Computed properties of ReB4 (Immm)

The starting structure is that of MnB4 (Immm), with Mn replaced by Re.

Structure relaxed by PBE in the program GPAW. Relaxed separately: the machine-learned potential MACE-MPA-0.

Computing times, on virtual CPUs of a shared server
Method | k-points | One run
PBE (GPAW) | 15×15×15 | 2.9 min on 4 CPUs
r2SCAN (Quantum ESPRESSO) | 15×15×15 | not given
MACE-MPA-0 | n/a | under 1 s on 1 CPU
One run is the wall time to compute the 5-atom cell from scratch, at fixed geometry with those k-points, plus any analysis of its bands, orbitals and charges, which differs between methods.

A machine-learned potential finds that this structure, once disturbed, distorts and gains at least 6 meV per atom. The density of states is a broadened average over interpolated bands, and can be 20% or more from the value at the Fermi level itself.

data_ReB4
_symmetry_space_group_name_H-M 'Immm'
_symmetry_Int_Tables_number 71
_cell_length_a 2.994
_cell_length_b 4.948
_cell_length_c 5.682
_cell_angle_alpha 90
_cell_angle_beta 90
_cell_angle_gamma 90
loop_
_atom_site_label
_atom_site_fract_x
_atom_site_fract_y
_atom_site_fract_z
B1 0 0.194 0.3449
Re1 0 0 0

Method | Formation energy (eV/atom) | Volume per atom (Å³) | Bulk modulus (GPa) | Density of states at E_F (states/eV per atom)
PBE | −0.068 | 8.42 | n/a | 0.21
MACE-MPA-0 | −0.076 | 8.44 | 295 | n/a

It has no band gap in PBE, and the states at the Fermi level are mainly Re d and B p.

A sample of this composition has been made, with a cell that fits P63/mmc (Bykova et al., 2022).

At 0 K, MACE-MPA-0 finds it unstable, with imaginary vibration in a supercell of 40 atoms (down to 29i cm⁻¹).